Relaxed structures: TaCl4

One point defect at a time was put into TaCl4: Cl vacancy (site 1 of 3); Cl vacancy (site 2 of 3). The perfect cell has 40 atoms. Its lattice was held, and the atoms relaxed.

TaCl4 (C2/m), relaxed in r2SCAN+rVV10:
{"group": "C2/m", "cell": {"a": 11.757, "b": 6.754, "c": 8.175, "beta": 131.78}, "sites": [["Cl", "4i", 0.1884, 0.5, 0.158], ["Cl", "4i", 0.2172, 0, 0.1818], ["Cl", "8j", 0.0295, 0.2446, 0.3075], ["Ta", "4g", 0, 0.2185, 0]]}

A neutral Cl vacancy (site 1 of 3) in TaCl4 (C2/m), 40-atom cell, spin-polarized, relaxed in r2SCAN+D3(BJ):
39
Lattice="-5.4069 6.7592 6.1565 5.4069 6.7592 -6.1565 -6.43 6.7592 -6.0891" pbc="T T T"
Cl -2.208 11.91 -10.303
Cl 0.804 11.805 -7.995
Cl -2.076 10.147 -7.227
Cl -1.877 13.518 -7.059
Ta -0.519 8.662 -6.123
Ta -0.512 11.616 -6.116
Cl 0.838 6.759 -5.163
Cl -5.085 10.112 -5.148
Cl -5.085 16.925 -5.148
Cl 1.048 10.132 -5.008
Cl -4.888 13.518 -5.007
Cl -1.869 5.046 -4.268
Cl -1.869 8.472 -4.268
Cl -1.839 11.784 -4.238
Cl -7.768 11.854 -4.231
Cl -7.768 15.183 -4.231
Cl -7.615 8.368 -4.147
Cl 1.307 5.096 -1.896
Cl 1.307 8.422 -1.896
Cl -4.602 8.473 -1.838
Cl -4.603 11.784 -1.846
Cl -4.603 15.253 -1.846
Cl -1.574 6.759 -1.117
Cl -7.483 10.131 -1.071
Cl -1.611 13.518 -1.134
Cl -1.404 3.39 -1
Cl -1.404 10.129 -1
Cl -7.268 13.518 -0.941
Ta -0.045 1.466 -0.037
Ta -0.019 5.269 -0.021
Ta -0.019 8.25 -0.021
Ta -5.919 8.662 0.041
Ta -5.926 11.616 0.034
Ta -0.045 12.053 -0.037
Cl -4.566 6.759 1.01
Cl -4.359 10.146 1.148
Cl -7.246 8.493 1.918
Cl -3.98 5.151 4.371
Cl -3.98 8.368 4.371

A neutral Cl vacancy (site 1 of 3) in TaCl4 (C2/m), 40-atom cell, spin-polarized, relaxed in rVV10:
39
Lattice="-5.3883 6.8442 6.1413 5.3883 6.8442 -6.1413 -6.3464 6.8442 -6.0201" pbc="T T T"
Cl -2.159 12.061 -10.199
Cl 0.846 11.957 -7.977
Cl -2.064 10.276 -7.195
Cl -1.867 13.688 -7.023
Ta -0.487 8.766 -6.08
Ta -0.477 11.767 -6.072
Cl 0.892 6.844 -5.106
Cl -4.976 10.231 -5.063
Cl -4.976 17.145 -5.063
Cl 1.104 10.257 -4.953
Cl -4.781 13.688 -4.926
Cl -1.857 5.115 -4.209
Cl -1.857 8.574 -4.209
Cl -1.815 11.93 -4.171
Cl -7.547 8.472 -4.058
Cl -7.688 12.003 -4.136
Cl -7.688 15.374 -4.136
Cl 1.328 5.161 -1.914
Cl 1.328 8.527 -1.914
Cl -4.542 8.576 -1.836
Cl -4.542 11.93 -1.843
Cl -4.542 15.447 -1.843
Cl -1.589 6.844 -1.125
Cl -7.452 10.256 -1.054
Cl -1.631 13.688 -1.141
Cl -1.424 3.439 -1.015
Cl -1.424 10.25 -1.015
Cl -7.236 13.688 -0.929
Ta -0.041 1.488 -0.033
Ta -0.015 5.325 -0.021
Ta -0.015 8.363 -0.021
Ta -0.041 12.201 -0.033
Ta -5.865 8.766 0.069
Ta -5.875 11.767 0.062
Cl -4.491 6.844 1.051
Cl -4.284 10.275 1.189
Cl -7.204 8.603 1.97
Cl -3.955 5.217 4.329
Cl -3.955 8.471 4.329

A neutral Cl vacancy (site 1 of 3) in TaCl4 (C2/m), 40-atom cell, spin-polarized, relaxed in r2SCAN+rVV10:
39
Lattice="-5.3912 6.7542 6.1457 5.3912 6.7542 -6.1457 -6.365 6.7542 -6.0378" pbc="T T T"
Cl -2.161 11.898 -10.24
Cl 0.822 11.796 -7.971
Cl -2.057 10.14 -7.188
Cl -1.856 13.508 -7.023
Ta -0.493 8.655 -6.092
Ta -0.485 11.608 -6.085
Cl 0.869 6.754 -5.138
Cl -5.014 10.103 -5.1
Cl -5.014 16.914 -5.1
Cl 1.081 10.124 -4.985
Cl -4.815 13.508 -4.961
Cl -1.835 5.043 -4.23
Cl -1.835 8.465 -4.23
Cl -7.691 11.846 -4.17
Cl -1.803 11.776 -4.2
Cl -7.691 15.171 -4.17
Cl -7.552 8.365 -4.095
Cl 1.302 5.093 -1.9
Cl 1.302 8.415 -1.9
Cl -4.569 8.466 -1.825
Cl -4.572 11.776 -1.834
Cl -4.572 15.241 -1.834
Cl -1.578 6.754 -1.107
Cl -1.615 13.508 -1.125
Cl -1.408 3.389 -0.992
Cl -7.448 10.123 -1.043
Cl -1.408 10.119 -0.992
Cl -7.233 13.508 -0.913
Ta -0.044 1.466 -0.035
Ta -0.017 5.264 -0.019
Ta -0.017 8.244 -0.019
Ta -0.044 12.043 -0.035
Ta -5.876 8.655 0.061
Ta -5.884 11.607 0.054
Cl -4.518 6.754 1.023
Cl -4.311 10.139 1.161
Cl -7.194 8.486 1.945
Cl -3.98 5.145 4.347
Cl -3.98 8.364 4.347

A neutral Cl vacancy (site 2 of 3) in TaCl4 (C2/m), 40-atom cell, spin-polarized, relaxed in r2SCAN+D3(BJ):
39
Lattice="-5.4069 6.7592 6.1565 5.4069 6.7592 -6.1565 -6.43 6.7592 -6.0891" pbc="T T T"
Cl -2.354 11.881 -10.398
Cl -2.354 15.156 -10.398
Cl 0.412 11.922 -8.106
Cl -2.027 10.01 -7.19
Ta -0.414 8.602 -6.054
Ta -0.423 11.404 -6.057
Cl 0.981 6.759 -5.066
Cl -5.095 10.13 -5.119
Cl -5.095 16.906 -5.119
Cl -4.845 6.759 -5.021
Cl 1.17 10.12 -4.926
Cl -4.939 13.518 -4.912
Cl -2.063 11.911 -4.566
Cl -2.063 15.126 -4.566
Cl -1.746 5.028 -4.159
Cl -1.746 8.49 -4.159
Cl -7.782 11.86 -4.209
Cl -7.782 15.177 -4.209
Cl -4.995 8.355 -1.95
Cl 1.376 5.121 -1.821
Cl 1.376 8.397 -1.821
Cl -4.47 11.772 -1.781
Cl -4.47 15.264 -1.781
Cl -1.539 13.518 -1.156
Cl -1.572 6.759 -1.114
Cl -1.345 3.382 -0.985
Cl -1.345 10.136 -0.985
Cl -7.434 10.268 -1.034
Cl -7.194 13.518 -0.889
Ta 0.009 1.475 -0.023
Ta -0.02 5.284 0.011
Ta -0.02 8.234 0.011
Ta 0.009 12.043 -0.023
Ta -5.83 8.874 0.1
Ta -5.821 11.675 0.102
Cl -4.616 6.759 0.96
Cl -4.236 10.158 1.23
Cl -4.062 5.102 4.265
Cl -4.062 8.416 4.265

A neutral Cl vacancy (site 2 of 3) in TaCl4 (C2/m), 40-atom cell, spin-polarized, relaxed in rVV10:
39
Lattice="-5.3883 6.8442 6.1413 5.3883 6.8442 -6.1413 -6.3464 6.8442 -6.0201" pbc="T T T"
Cl -2.295 12.035 -10.289
Cl -2.295 15.341 -10.289
Cl 0.474 12.083 -8.074
Cl -2.019 10.164 -7.156
Ta -0.397 8.706 -6.02
Ta -0.382 11.564 -6.007
Cl -4.732 6.844 -4.953
Cl 1.014 6.844 -5.024
Cl -4.988 10.256 -5.042
Cl -4.988 17.121 -5.042
Cl 1.218 10.239 -4.877
Cl -4.838 13.688 -4.829
Cl -2.017 12.068 -4.476
Cl -2.017 15.309 -4.476
Cl -1.745 5.087 -4.107
Cl -1.745 8.602 -4.107
Cl -7.703 12.009 -4.109
Cl -7.703 15.368 -4.109
Cl -4.915 8.45 -1.933
Cl 1.393 5.19 -1.842
Cl 1.393 8.498 -1.842
Cl -4.431 11.914 -1.789
Cl -4.431 15.463 -1.789
Cl -1.564 13.688 -1.173
Cl -1.601 6.844 -1.125
Cl -1.37 3.426 -1
Cl -1.37 10.263 -1
Cl -7.407 10.369 -1.015
Cl -7.181 13.688 -0.884
Ta 0.009 1.497 -0.029
Ta -0.023 5.348 0.01
Ta -0.023 8.341 0.01
Ta 0.009 12.191 -0.029
Ta -5.771 8.968 0.134
Ta -5.785 11.827 0.121
Cl -4.524 6.844 1.01
Cl -4.17 10.294 1.264
Cl -4.035 5.167 4.218
Cl -4.035 8.522 4.218

A neutral Cl vacancy (site 2 of 3) in TaCl4 (C2/m), 40-atom cell, spin-polarized, relaxed in r2SCAN+rVV10:
39
Lattice="-5.3912 6.7542 6.1457 5.3912 6.7542 -6.1457 -6.365 6.7542 -6.0378" pbc="T T T"
Cl -2.298 11.872 -10.33
Cl -2.298 15.144 -10.33
Cl 0.449 11.912 -8.072
Cl -2.008 10.014 -7.154
Ta -0.395 8.596 -6.028
Ta -0.394 11.398 -6.023
Cl -5.026 10.122 -5.075
Cl -5.026 16.894 -5.075
Cl -4.776 6.754 -4.978
Cl 1.003 6.754 -5.047
Cl 1.198 10.105 -4.903
Cl -4.87 13.508 -4.868
Cl -2.018 11.9 -4.513
Cl -2.018 15.117 -4.513
Cl -1.723 5.025 -4.129
Cl -1.723 8.483 -4.129
Cl -7.707 11.851 -4.149
Cl -7.707 15.166 -4.149
Cl -4.942 8.351 -1.926
Cl 1.366 5.117 -1.829
Cl 1.366 8.391 -1.829
Cl -4.448 11.765 -1.775
Cl -4.448 15.252 -1.775
Cl -1.546 13.508 -1.151
Cl -1.582 6.754 -1.106
Cl -1.352 3.38 -0.98
Cl -1.352 10.129 -0.98
Cl -7.399 10.249 -1.008
Cl -7.166 13.508 -0.869
Ta 0.008 1.475 -0.024
Ta -0.022 5.28 0.01
Ta -0.022 8.229 0.01
Ta 0.008 12.034 -0.024
Ta -5.785 8.864 0.122
Ta -5.786 11.667 0.118
Cl -4.563 6.754 0.98
Cl -4.193 10.158 1.242
Cl -4.056 5.098 4.246
Cl -4.056 8.41 4.246
